Computed properties of NbTi3O8 (C222)

The starting structure is that of TiO2 (I4_1/amd), with 1/4 of the Ti replaced by Nb in one ordered arrangement.

How was it computed?
We optimised the atoms and lattice with plane-wave PBE in Quantum ESPRESSO, keeping the symmetry. For comparison we relaxed it with the machine-learned potential MACE-MPA-0.

Computing times, on virtual CPUs of a shared server
Method | k-points | One run
PBE (Quantum ESPRESSO) | 6×6×6 | 2.7 min on 8 CPUs
MACE-MPA-0 | n/a | under 1 s on 1 CPU
One run is the wall time to compute the 12-atom cell from scratch, at fixed geometry with those k-points, plus any analysis of its bands, orbitals and charges, which differs between methods.

The density of states is a broadened average over interpolated bands, and can be 20% or more from the value at the Fermi level itself. The orbitals' densities at the program's own Fermi level add up to more than the PBE density of states. Two such values in three are over 10% too low, and some by half. PBE often misses the gap of magnetic compounds like this one. The spins were started parallel, and another order may lie lower. The k-mesh alone can make changes of about 3% in the density of states, so its trend here is hardly resolved.

What does the calculation predict?
Property | PBE | MACE-MPA-0
Formation energy (eV/atom) | −2.937 | −3.064
Spin moment per atom (μB) | 0.03 | n/a
Volume per atom (Å³) | 12.11 | 12.32
Bulk modulus (GPa) | n/a | 137
Density of states within 0.4 eV of E_F (states/eV per atom) | 0.35 | n/a

It has no band gap in PBE, and the states at the Fermi level are mainly Ti d.

What is known of its stability?
At 0 K, MACE-MPA-0 finds no imaginary vibration in a supercell of 24 atoms.

Where are the atoms?
The crystal is orthorhombic (C222). Its primitive cell in extended XYZ format, in Å:
12
Lattice="-2.9028 -4.7627 0 5.5776 -0.0036 0 0 0 5.4667" pbc="T T T"
O 2.372 -3.375 4.108
O 3.82 -0.99 0
O 0.303 -1.391 4.108
O -1.145 -3.776 0
O 1.03 -0.984 1.359
O -0.426 -3.373 2.733
O 1.645 -3.783 1.359
O 3.101 -1.394 2.733
Ti 0 0 0
Ti -1.451 -2.381 4.143
Ti 2.789 -0.002 1.324
Nb 1.337 -2.383 2.733